Crystal record: Mn3NiP (P4/mmm)

Mn3NiP was derived from Mn3NiN (P4/mmm; itself made from Mn4N by substitution) by replacing N by P.

How was it computed?
Structure relaxed by PBEsol in the program VASP. Also run on that structure: r2SCAN (Quantum ESPRESSO).

Computing times, on virtual CPUs of a shared server
Method | k-points | One run
PBEsol (VASP) | 10×10×10 | not given
r2SCAN (Quantum ESPRESSO) | 10×10×10 | 14 min on 16 CPUs
One run is the wall time to compute the 5-atom cell from scratch, at fixed geometry with those k-points, plus any analysis of its bands, orbitals and charges, which differs between methods.

A machine-learned potential finds that this structure, once disturbed, distorts and gains at least 371 meV per atom. The formation energy's elemental references include antiferromagnetic fcc Mn and orthorhombic P. The density of states is a broadened average over interpolated bands, and can be 20% or more from the value at the Fermi level itself. Bulk Mn3NiP was computed with parallel spins. At its relaxed geometry under PBEsol, one antiparallel start ends about 60 meV per magnetic atom lower, so the moment, gap and stability given are not the ground state's.

Where are the atoms?
The crystal is tetragonal, P4/mmm (No. 123), with a = 4.170 Å, c = 4.117 Å. Its sites are P 1d (1/2, 1/2, 1/2); Mn 1a (0, 0, 0), 2e (0, 1/2, 1/2); Ni 1c (1/2, 1/2, 0).

What does the calculation predict?
Formation energy (eV/atom): PBEsol gives 0.370
Spin moment per atom (μB): PBEsol gives 1.83, r2SCAN gives 2.24
Volume per atom (Å³): PBEsol gives 14.32
Density of states at E_F (states/eV per atom): PBEsol gives 0.91, r2SCAN gives 0.51

It has no band gap in PBEsol, and the states at the Fermi level are mainly Mn d. Local-orbital PBE in the program CP2K disagrees on the formation energy, giving 0.176 eV/atom.

What is known of its stability?
In PBEsol it is unstable against its elements.